Crystal record: MoGeHf (I4mm)

MoGeHf was derived from WGeSi (I4mm; itself made from WSi2 by substitution) by replacing W by Mo, then replacing Si by Hf.

We optimised the atoms and lattice with plane-wave PBEsol in GPAW, keeping the symmetry. We then ran LAK (VASP) on the result. For comparison we relaxed it with the machine-learned potential MACE-MPA-0.

Computing times, on virtual CPUs of a shared server
Method | k-points | One run
PBEsol (GPAW) | 11×11×11 | 1.7 min on 2 CPUs
LAK (VASP) | 11×11×11 | not given
MACE-MPA-0 | n/a | under 1 s on 1 CPU
One run is the wall time to compute the 3-atom cell from scratch, at fixed geometry with those k-points, plus any analysis of its bands, orbitals and charges, which differs between methods.

The density of states is a broadened average over interpolated bands, and can be 20% or more from the value at the Fermi level itself. The Fermi velocity is from interpolated bands, which at times puts it 10 to 20% too low.

Property | PBEsol | MACE-MPA-0 | LAK
Formation energy (eV/atom) | −0.337 | −0.295 | n/a
Volume per atom (Å³) | 16.86 | 17.46 | n/a
Bulk modulus (GPa) | n/a | 176 | n/a
Density of states at E_F (states/eV per atom) | 0.44 | n/a | 0.30
Mean Fermi velocity (10⁵ m/s) | 3.3 | n/a | 3.2

It has no band gap in PBEsol, and the states at the Fermi level are mainly Mo d and Hf d.

At 0 K, MACE-MPA-0 finds no imaginary vibration in a supercell of 24 atoms.

The crystal is tetragonal (I4mm). Its primitive cell in extended XYZ format, in Å:
3
Lattice="-3.3798 0 0 0 -3.3798 0 -1.6899 -1.6899 4.429" pbc="T T T"
Hf -1.69 -1.69 1.461
Ge -3.38 -3.38 3.061
Mo -1.69 -1.69 4.336